Relaxed structures: RhPtPdSn

One point defect at a time was put into RhPtPdSn: Pt-on-Rh antisite; Sn vacancy. The perfect cell has 32 atoms. Its lattice was held, and the atoms relaxed.

RhPtPdSn (Pmmm), relaxed in r2SCAN+SOC:
{"group": "Pmmm", "cell": {"a": 3.921, "b": 3.959, "c": 4.064}, "sites": [["Pd", "1d", 0.5, 0, 0.5], ["Pt", "1g", 0, 0.5, 0.5], ["Rh", "1a", 0, 0, 0], ["Sn", "1f", 0.5, 0.5, 0]]}

A neutral Pt-on-Rh antisite in RhPtPdSn (Pmmm), 32-atom cell, relaxed in r2SCAN:
{"group": "Fmmm", "cell": {"a": 8.13, "b": 15.669, "c": 15.851}, "sites": [["Pd", "16k", 0.25, 0.1251, 0.25], ["Pd", "16o", 0.249, 0.1253, 0.5], ["Pt", "4a", 0, 0, 0], ["Pt", "16j", 0.25, 0.25, 0.1251], ["Pt", "16n", 0.2495, 0, 0.3748], ["Rh", "4b", 0, 0, 0.5], ["Rh", "8c", 0, 0.25, 0.25], ["Rh", "8h", 0, 0.2496, 0], ["Rh", "8i", 0, 0, 0.2504], ["Sn", "16m", 0, 0.1252, 0.375], ["Sn", "16m", 0, 0.1261, 0.1264]]}

A neutral Pt-on-Rh antisite in RhPtPdSn (Pmmm), 32-atom cell, relaxed in PBEsol:
{"group": "Fmmm", "cell": {"a": 8.087, "b": 15.608, "c": 15.729}, "sites": [["Pd", "16k", 0.25, 0.1251, 0.25], ["Pd", "16o", 0.2493, 0.1252, 0.5], ["Pt", "4a", 0, 0, 0], ["Pt", "16j", 0.25, 0.25, 0.1251], ["Pt", "16n", 0.2497, 0, 0.3748], ["Rh", "4b", 0, 0, 0.5], ["Rh", "8c", 0, 0.25, 0.25], ["Rh", "8h", 0, 0.2497, 0], ["Rh", "8i", 0, 0, 0.2504], ["Sn", "16m", 0, 0.1252, 0.375], ["Sn", "16m", 0, 0.1262, 0.1265]]}

A neutral Sn vacancy in RhPtPdSn (Pmmm), 32-atom cell, relaxed in r2SCAN:
{"group": "Fmmm", "cell": {"a": 8.13, "b": 15.669, "c": 15.851}, "sites": [["Pd", "16j", 0.25, 0.25, 0.1246], ["Pd", "16n", 0.2416, 0, 0.3792], ["Pt", "16k", 0.25, 0.123, 0.25], ["Pt", "16o", 0.245, 0.124, 0.5], ["Rh", "16m", 0, 0.1229, 0.1251], ["Rh", "16m", 0, 0.1269, 0.3758], ["Sn", "4a", 0, 0, 0], ["Sn", "8c", 0, 0.25, 0.25], ["Sn", "8h", 0, 0.249, 0], ["Sn", "8i", 0, 0, 0.2523]]}

A neutral Sn vacancy in RhPtPdSn (Pmmm), 32-atom cell, relaxed in PBEsol:
{"group": "Fmmm", "cell": {"a": 8.087, "b": 15.608, "c": 15.729}, "sites": [["Pd", "16j", 0.25, 0.25, 0.1243], ["Pd", "16n", 0.2419, 0, 0.3787], ["Pt", "16k", 0.25, 0.1234, 0.25], ["Pt", "16o", 0.244, 0.1233, 0.5], ["Rh", "16m", 0, 0.1231, 0.125], ["Rh", "16m", 0, 0.1262, 0.3762], ["Sn", "4a", 0, 0, 0], ["Sn", "8c", 0, 0.25, 0.25], ["Sn", "8h", 0, 0.2485, 0], ["Sn", "8i", 0, 0, 0.2518]]}

A neutral Sn vacancy in RhPtPdSn (Pmmm), 32-atom cell, relaxed in r2SCAN+SOC:
{"group": "Fmmm", "cell": {"a": 8.128, "b": 15.683, "c": 15.835}, "sites": [["Pd", "16j", 0.25, 0.25, 0.1245], ["Pd", "16n", 0.2419, 0, 0.3791], ["Pt", "16k", 0.25, 0.1231, 0.25], ["Pt", "16o", 0.2446, 0.1238, 0.5], ["Rh", "16m", 0, 0.123, 0.1251], ["Rh", "16m", 0, 0.1268, 0.3758], ["Sn", "4a", 0, 0, 0], ["Sn", "8c", 0, 0.25, 0.25], ["Sn", "8h", 0, 0.249, 0], ["Sn", "8i", 0, 0, 0.2523]]}
